Relaxed structures: Si5C4Ge

Hydrostatic pressure was applied to Si5C4Ge. The atoms and the lattice relaxed at each pressure.

Si5C4Ge (R3m), at 4 GPa, relaxed in PBEsol (VASP) (doubtful: the cell's symmetry or starting geometry may have kept it from a lower structure):
{"group": "R3m", "cell": {"a": 3.019, "c": 45.679}, "sites": [["C", "3a", 0, 0, 0.2058], ["C", "3a", 0, 0, 0.5941], ["C", "3a", 0, 0, 0.8175], ["C", "3a", 0, 0, 0.9824], ["Ge", "3a", 0, 0, 0.416], ["Si", "3a", 0, 0, 0.0236], ["Si", "3a", 0, 0, 0.2468], ["Si", "3a", 0, 0, 0.4701], ["Si", "3a", 0, 0, 0.6352], ["Si", "3a", 0, 0, 0.8585]]}

Si5C4Ge (R3m), at 8 GPa, relaxed in PBEsol (VASP):
{"group": "R3m", "cell": {"a": 3.009, "c": 43.722}, "sites": [["C", "3a", 0, 0, 0.205], ["C", "3a", 0, 0, 0.5954], ["C", "3a", 0, 0, 0.8145], ["C", "3a", 0, 0, 0.9857], ["Ge", "3a", 0, 0, 0.411], ["Si", "3a", 0, 0, 0.0288], ["Si", "3a", 0, 0, 0.2477], ["Si", "3a", 0, 0, 0.4667], ["Si", "3a", 0, 0, 0.6382], ["Si", "3a", 0, 0, 0.8572]]}

Si5C4Ge (R3m), at 12 GPa, relaxed in PBEsol (VASP) (doubtful: the cell's symmetry or starting geometry may have kept it from a lower structure):
{"group": "R3m", "cell": {"a": 3.035, "c": 41.586}, "sites": [["C", "3a", 0, 0, 0.2038], ["C", "3a", 0, 0, 0.5967], ["C", "3a", 0, 0, 0.8107], ["C", "3a", 0, 0, 0.9891], ["Ge", "3a", 0, 0, 0.4068], ["Si", "3a", 0, 0, 0.0337], ["Si", "3a", 0, 0, 0.2486], ["Si", "3a", 0, 0, 0.4635], ["Si", "3a", 0, 0, 0.6414], ["Si", "3a", 0, 0, 0.8558]]}
